Triclinic Hf5ZrS2Se10 from first principles

Hf5ZrS2Se10 was modelled from Zr3SSe5 (P31m; itself made from ZrSe2 by substitution) by replacing 83.3% of the Zr by Hf in an ordered pattern.

How was it computed?
VASP relaxed the cell in HSE06+D3, with PBE PAW potentials (S, Se, Zr_sv, Hf_pv), a 450 eV cutoff, Gaussian smearing of 0.02 eV, 25% exact exchange screened at 0.2 1/Å, and energies, forces and stresses corrected to twice the k-points along each axis by r2SCAN's change. That geometry also served for G0W0@r2SCAN (VASP).

Computing times, on virtual CPUs of a shared Intel Xeon server
Method | k-points | One run
HSE06+D3 (VASP) | 2×2×2 | 11 min on 16 CPUs
r2SCAN+D3(BJ) (VASP) | 4×4×4 | 4 min on 12 CPUs
mTASK (VASP) | 4×4×4 | 10 min on 4 CPUs
B3LYP (VASP) | 2×2×2 | 6.6 min on 16 CPUs
G0W0@r2SCAN (VASP) | 2×2×2 | 54 min on 16 CPUs
evGW0@r2SCAN (VASP) | 2×1×1 | 7.6 min on 16 CPUs
One run is the wall time to compute the 18-atom cell from scratch, at fixed geometry with those k-points, plus any analysis of its bands, orbitals and charges, which differs between methods. Semilocal runs correct the energies, forces and stresses of HSE06+D3 (VASP) for a coarse k-mesh, and a single run's time leaves them out.

The G0W0@r2SCAN gap is rough, as its basis and k-mesh aren't fully converged. HSE06+D3 (VASP): In tests on layered crystals, this functional mostly had a layer's own lattice within 1%, but put the layers 2 to 3% too far apart. The HSE06+D3 k-mesh is coarse, which can put its gap about 0.1 eV off.

Where are the atoms?
The crystal is triclinic (P1). Its primitive cell in POSCAR format:
Hf5ZrS2Se10
1.0
6.4448 -0.0007 -0.0028
-3.2256 5.5855 6.3076
-3.2244 -5.5794 6.3025
S Se Hf Zr
2 10 5 1
Direct
0.1134 0.1095 0.1137
0.6113 0.6111 0.6108
0.0446 0.7093 0.0451
0.5435 0.2105 0.5433
0.5445 0.545 0.2094
0.0471 0.0449 0.7091
0.1275 0.4611 0.7911
0.6259 0.9584 0.2925
0.0413 0.3775 0.377
0.5403 0.8758 0.8782
0.6229 0.2927 0.9594
0.1259 0.7919 0.4589
0.3369 0.3373 0.6665
0.8371 0.8367 0.167
0.3371 0.6668 0.337
0.3317 0.0015 0.0023
0.8317 0.5023 0.5014
0.8372 0.1676 0.8372

What does the calculation predict?
Property | HSE06+D3 | G0W0@r2SCAN
Band gap (eV) | 1.23 | 1.37
Volume per atom (Å³) | 25.20 | n/a

In HSE06+D3 the gap is direct in this ordered cell; the valence edge is mainly Se p; the conduction edge is mainly Hf d and Zr d. The self-consistent evGW0@r2SCAN in the program VASP gives a band gap of 1.29 eV. Rev-vdW-DF2 in the program VASP disagrees on the band gap, giving 0.41 eV. Local-orbital vdW-DF-cx in the program SIESTA disagrees on the band gap, giving 0.56 eV.